MnNiPtAl (F-43m)

This crystal was derived from MnCoPtAl (F-43m) by replacing Co by Ni.

Structure relaxed by r2SCAN in our DFT code. Relaxed separately: the hybrid HSE06 (our DFT code), PBEsol (our DFT code) and the machine-learned potential MACE-MPA-0.

Computing times, on virtual CPUs of a shared Intel Xeon server
Method | k-points | One run
r2SCAN (our DFT code) | 10×10×10 | 65 s on 1 CPU
PBEsol (our DFT code) | 10×10×10 | 52 s on 1 CPU
MS0 (VASP) | 10×10×10 | not given
r2SCAN+rVV10 (our DFT code) | 10×10×10 | 41 s on 1 CPU
HSE06 (our DFT code) | 8×8×8 | 62 s on 4 CPUs
RPA@PBEsol (VASP) | n/a | not given
MACE-MPA-0 | n/a | under 1 s on 1 CPU
PBEsol+DMFT (w2dynamics) | 18×18×18 | not given
One run is the wall time to compute the 4-atom cell from scratch, at fixed geometry with those k-points, plus any analysis of its bands, orbitals and charges, which differs between methods. The RPA's time for a cell covers about twenty starts of its program, on the primitive cell and several k-meshes, which count as one run. DMFT's k-points and times are for primitive cells, which can have fewer atoms, and one run covers its bands and all the iterations of its loop.

A machine-learned potential finds that this structure, once disturbed, distorts and gains at least 27 meV per atom. r2SCAN tends to overstate a metal's moments. The formation energy's elemental references include antiferromagnetic fcc Mn. The Fermi velocity is from interpolated bands, which at times puts it 10 to 20% too low. HSE06 tends to make a metal's bands too wide and its moments too large, so a GGA is often nearer to measurement. The density of states is a broadened average over interpolated bands, and can be 20% or more from the value at the Fermi level itself. Bulk MnNiPtAl was computed with parallel spins. At its relaxed geometry under PBEsol, the lower of two antiparallel starts ends about 35 meV per magnetic atom higher, and no other order was tried. A review of the runs doubts the highest phonon at Γ, density of states and spin moment per atom from HSE06 (our DFT code), as the run may have ended in a false, metastable or unconverged electronic or spin state.

The crystal is cubic (F-43m). Its primitive cell in extended XYZ format, in Å:
4
Lattice="0 2.9963 2.9963 2.9963 0 2.9963 2.9963 2.9963 0" pbc="T T T"
Al 2.996 2.996 2.996
Mn 0 0 0
Ni 4.494 4.494 4.494
Pt 1.498 1.498 1.498

Property | r2SCAN | HSE06 | PBEsol | MACE-MPA-0
Formation energy (eV/atom) | −0.700 | −0.789 | −0.513 | −0.584
Spin moment per atom (μB) | 1.18 | 1.40 | 1.03 | n/a
Volume per atom (Å³) | 13.45 | 13.83 | 13.10 | 13.63
Density of states at E_F (states/eV per atom) | 0.60 | 0.40 | 0.60 | n/a
Highest phonon at Γ (cm⁻¹) | 287 | 274 | 294 | 285
Mean Fermi velocity (10⁵ m/s) | 5.1 | n/a | 4.9 | n/a

It has no band gap in r2SCAN. It has none in HSE06 either. Dynamical mean-field theory (PBEsol+DMFT in w2dynamics; U = 6 eV and J = 0.76 eV on Mn d; U = 8.5 eV and J = 0.93 eV on Ni d) describes the paramagnet at 600 K. Such results depend on U and J. The paramagnet is a bad metal, in which d electrons of Mn scatter too strongly to form quasiparticles, so it has no mass enhancement. It has unscreened d moments of up to 3.7 μB.

At 0 K, r2SCAN finds no imaginary vibration at the zone centre, though PBEsol finds it unstable against strain. The RPA's numerical error is about 5 meV per atom in a crystal with a clear gap and 15 in one without (40 in a magnetic metal), or at times three times that, so it doesn't resolve smaller differences. Its formation energies count from magnetic elements whose own energies can be 0.1 to 0.2 eV per atom off. In RPA@PBEsol (VASP), at the r2SCAN geometry and so with some strain energy, this crystal's formation energy from the elements is −0.642 eV/atom.